Computed properties of La5Nb2O12 (C2/m)

The starting structure is a calculated one from the Alexandria database (agm003368531).

The geometry is from r2SCAN (VASP, 520 eV cutoff) under symmetry constraints. Values from the machine-learned potential MACE-MPA-0 follow a separate relaxation.

Computing times, on virtual CPUs of a shared Intel Xeon server
Method | k-points | One run
r2SCAN (VASP) | 6×6×4 | not given
HSE06 (VASP) | 6×6×4 | not given
MACE-MPA-0 | n/a | under 1 s on 1 CPU
PBEsol+DMFT (w2dynamics) | 6×6×4 | 16 min on 8 CPUs
One run is the wall time to compute the 19-atom cell from scratch, at fixed geometry with those k-points, plus any analysis of its bands, orbitals and charges, which differs between methods. HSE06 (VASP) takes its exact exchange from every second k-point along each axis. DMFT's k-points and times are for primitive cells, which can have fewer atoms, and one run covers its bands and all the iterations of its loop.

The density of states is a broadened average over interpolated bands, and can be 20% or more from the value at the Fermi level itself. The k-mesh alone can make changes of about 3% in the density of states, so its trend here is hardly resolved. A review of the runs doubts the density of states from r2SCAN (VASP) and HSE06 (VASP), as the cell may not be fully relaxed.

The crystal is monoclinic (C2/m). Its primitive cell in extended XYZ format, in Å:
19
Lattice="6.4884 -3.0455 0.0004 6.4884 3.0455 0.0004 -2.3428 0 7.482" pbc="T T T"
O -1.576 0 5.105
O 12.211 0 2.378
O 4.881 0 5.079
O 5.753 0 2.404
O 8.329 -1.528 0.592
O 2.305 1.528 6.891
O 2.305 -1.528 6.891
O 8.329 1.528 0.592
O 7.179 -1.442 4.321
O 3.455 1.442 3.162
O 3.455 -1.442 3.162
O 7.179 1.442 4.321
Nb 5.317 -1.59 3.741
Nb 5.317 1.59 3.741
La 0 0 0
La 3.664 0 1.049
La 6.97 0 6.434
La 2.424 0 5.006
La 8.21 0 2.477

Property | r2SCAN | MACE-MPA-0
Formation energy (eV/atom) | −3.583 | −3.407
Volume per atom (Å³) | 15.56 | 15.73
Bulk modulus (GPa) | n/a | 130
Density of states within 0.4 eV of E_F (states/eV per atom) | 0.11 | n/a

It has no band gap in r2SCAN, and the states at the Fermi level are mainly Nb d and O p. It has none in HSE06 either. r2SCAN in the program GPAW has no result, as it didn't converge within the allowed steps. Dynamical mean-field theory (PBEsol+DMFT in w2dynamics; U = 3.1 eV and J = 0.48 eV on Nb d; a static U of 8 eV on O p; no 4f states) describes the paramagnet at 600 K. Such results depend on U and J, and some true Mott insulators stay metals. The paramagnet is a Fermi liquid. It has a mass enhancement of 1.3 and no large unscreened d moment.

At 0 K, MACE-MPA-0 finds no imaginary vibration at the zone centre.